Relaxed structures: CaF2

The crystal structure of CaF2 was changed from Pnma to P4/mmm, rutile or Pmc21. The composition was held, and the atoms and the lattice relaxed within each structure's symmetry.

CaF2 (Pnma), relaxed in PW91 (GPAW):
{"group": "Pnma", "cell": {"a": 5.994, "b": 3.635, "c": 7.067}, "sites": [["Ca", "4c", 0.2482, 0.25, 0.3953], ["F", "4c", 0.0142, 0.25, 0.66], ["F", "4c", 0.141, 0.25, 0.0784]]}

CaF2 (Pnma), relaxed in PBE+D3(BJ) (SIESTA):
{"group": "Pnma", "cell": {"a": 5.945, "b": 3.584, "c": 7.0}, "sites": [["Ca", "4c", 0.2493, 0.75, 0.8899], ["F", "4c", 0.021, 0.25, 0.6651], ["F", "4c", 0.1427, 0.25, 0.0748]]}

CaF2 (P4/mmm), unstable to distortion according to a learned potential, relaxed in r2SCAN (VASP):
{"group": "P4/mmm", "cell": {"a": 3.704, "c": 2.988}, "sites": [["Ca", "1b", 0, 0, 0.5], ["F", "2f", 0, 0.5, 0]]}

CaF2 (P4/mmm), unstable to distortion according to a learned potential, relaxed in PW91 (GPAW):
{"group": "P4/mmm", "cell": {"a": 3.738, "c": 3.014}, "sites": [["Ca", "1b", 0, 0, 0.5], ["F", "2f", 0, 0.5, 0]]}

CaF2 (P4/mmm), unstable to distortion according to a learned potential, relaxed in PBE+D3(BJ) (SIESTA):
{"group": "P4/mmm", "cell": {"a": 3.692, "c": 2.998}, "sites": [["Ca", "1b", 0, 0, 0.5], ["F", "2f", 0, 0.5, 0]]}

CaF2 (P42/mnm), relaxed in PW91 (GPAW):
{"group": "P4_2/mnm", "cell": {"a": 5.23, "c": 3.582}, "sites": [["Ca", "2a", 0, 0, 0], ["F", "4f", 0.1926, 0.8074, 0.5]]}

CaF2 (P42/mnm), relaxed in PBE+D3(BJ) (SIESTA):
{"group": "P4_2/mnm", "cell": {"a": 5.15, "c": 3.597}, "sites": [["Ca", "2a", 0, 0, 0], ["F", "4f", 0.1915, 0.8085, 0.5]]}

CaF2 (Pmc21), relaxed in r2SCAN (VASP):
{"group": "Pmc2_1", "cell": {"a": 3.475, "b": 4.14, "c": 5.911}, "sites": [["Ca", "2a", 0, 0.1441, 0.7024], ["F", "2a", 0, 0.367, 0.351], ["F", "2b", 0.5, 0.0902, 0.9795]]}

CaF2 (Pmc21), relaxed in PW91 (GPAW):
{"group": "Pmc2_1", "cell": {"a": 3.528, "b": 4.156, "c": 5.963}, "sites": [["Ca", "2a", 0, 0.144, 0.7021], ["F", "2a", 0, 0.3679, 0.3514], ["F", "2b", 0.5, 0.0877, 0.9795]]}

CaF2 (Pmc21), relaxed in PBE+D3(BJ) (SIESTA):
{"group": "Pmc2_1", "cell": {"a": 3.462, "b": 4.119, "c": 5.943}, "sites": [["Ca", "2a", 0, 0.1468, 0.7011], ["F", "2a", 0, 0.3647, 0.351], ["F", "2b", 0.5, 0.0961, 0.9809]]}
